Sr3HfTi2O9 (Cmmm)

The starting structure is that of SrTiO3 (Pm-3m), with 1/3 of the Ti replaced by Hf in one ordered arrangement.

Method
The geometry is from PBEsol (VASP, 520 eV cutoff) under symmetry constraints. Single-point runs followed with mBJ (VASP). Values from the machine-learned potential MACE-MPA-0 follow a separate relaxation.

Computing times, on virtual CPUs of a shared server
Method | k-points | One run
PBEsol (VASP) | 5×5×7 | 3.9 min on 2 CPUs
mBJ (VASP) | 5×5×7 | 11 min on 6 CPUs
MACE-MPA-0 | n/a | under 1 s on 1 CPU
One run is the wall time to compute the 15-atom cell from scratch, at fixed geometry with those k-points, plus any analysis of its bands, orbitals and charges, which differs between methods.

A review of the runs doubts the harmonic-mean electron mass from mBJ (VASP), as the result may have an error that comes from the set-up or the analysis.

Structure
data_Sr3HfTi2O9
_symmetry_space_group_name_H-M 'Cmmm'
_symmetry_Int_Tables_number 65
_cell_length_a 5.596
_cell_length_b 16.792
_cell_length_c 3.984
_cell_angle_alpha 90
_cell_angle_beta 90
_cell_angle_gamma 90
loop_
_atom_site_label
_atom_site_fract_x
_atom_site_fract_y
_atom_site_fract_z
O1 0 0.1703 0
O2 0.2413 0.0863 0.5
O3 0.25 0.25 0.5
O4 0 0.5 0
Ti1 0 0.1681 0.5
Sr1 0 0 0
Sr2 0 0.3279 0
Hf1 0 0.5 0.5

Hf has 6 O at 1.99 to 2.05 Å; Ti has 6 O at 1.93 to 1.99 Å.

Properties
Property | Method and value
Band gap (eV) | PBEsol gives 2.16, mBJ gives 3.25
Formation energy (eV/atom) | PBEsol gives −3.336, MACE-MPA-0 gives −3.362
Volume per atom (Å³) | PBEsol gives 12.48, MACE-MPA-0 gives 12.91
Harmonic-mean electron mass (m_e) | PBEsol gives 0.621, mBJ gives 0.992
Harmonic-mean hole mass (m_e) | PBEsol gives 1.21

In PBEsol the gap is indirect; the valence edge is mainly O p; the conduction edge is mainly Ti d.

Stability
At 0 K, MACE-MPA-0 finds it unstable, with imaginary vibration at the zone centre (down to 203i cm⁻¹).